Relaxed structures: Ag2InSbSe4

In Ag2InSbSe4, a fraction x of the Sb atoms was replaced by As. Every composition used one cell of 16 atoms with 2 of these sites, and the atoms and the lattice relaxed.

Ag4In2SbAsSe8 (Cm), relaxed in PBEsol (VASP):
{"group": "Cm", "cell": {"a": 12.844, "b": 8.269, "c": 8.131, "beta": 90.26}, "sites": [["Ag", "2a", 0.0045, 0, 0.777], ["Ag", "2a", 0.0139, 0.5, 0.235], ["Ag", "4b", 0.222, 0.2493, 0.988], ["As", "2a", 0.4895, 0, 0.713], ["In", "4b", 0.2763, 0.2467, 0.4972], ["Sb", "2a", 0.4823, 0.5, 0.3014], ["Se", "2a", 0.1029, 0.5, 0.9478], ["Se", "2a", 0.1057, 0, 0.0527], ["Se", "2a", 0.1548, 0, 0.55], ["Se", "2a", 0.1558, 0.5, 0.4682], ["Se", "4b", 0.3723, 0.2317, 0.217], ["Se", "4b", 0.3794, 0.2504, 0.7753]]}

Ag4In2SbAsSe8 (Cm), relaxed in r2SCAN (VASP):
{"group": "Cm", "cell": {"a": 13.135, "b": 8.241, "c": 8.237, "beta": 90.69}, "sites": [["Ag", "2a", 0.01, 0, 0.7855], ["Ag", "2a", 0.0132, 0.5, 0.2393], ["Ag", "4b", 0.2223, 0.2527, 0.9805], ["As", "2a", 0.486, 0, 0.7143], ["In", "4b", 0.2756, 0.2467, 0.4945], ["Sb", "2a", 0.4824, 0.5, 0.3014], ["Se", "2a", 0.0956, 0.5, 0.9459], ["Se", "2a", 0.1068, 0, 0.0646], ["Se", "2a", 0.1585, 0.5, 0.4678], ["Se", "2a", 0.159, 0, 0.5536], ["Se", "4b", 0.3712, 0.2364, 0.2191], ["Se", "4b", 0.3798, 0.2503, 0.7697]]}

Ag2InAsSe4 (Aem2), relaxed in PBEsol (VASP):
{"group": "Aem2", "cell": {"a": 8.182, "b": 8.2, "c": 12.659}, "sites": [["Ag", "4a", 0, 0, 0.4719], ["Ag", "4c", 0.232, 0.25, 0.7591], ["As", "4c", 0.2844, 0.25, 0.2359], ["In", "4b", 0.5, 0, 0.0253], ["Se", "4c", 0.052, 0.25, 0.3506], ["Se", "4c", 0.468, 0.25, 0.9004], ["Se", "8d", 0.2216, 0.0033, 0.6261]]}

Ag2InAsSe4 (Aem2), relaxed in r2SCAN (VASP):
{"group": "Aem2", "cell": {"a": 8.291, "b": 8.183, "c": 12.922}, "sites": [["Ag", "4a", 0, 0, 0.4719], ["Ag", "4c", 0.231, 0.25, 0.7625], ["As", "4c", 0.2841, 0.25, 0.2333], ["In", "4b", 0.5, 0, 0.0253], ["Se", "4c", 0.0589, 0.25, 0.3466], ["Se", "4c", 0.466, 0.25, 0.9043], ["Se", "8d", 0.225, 0.0014, 0.6258]]}
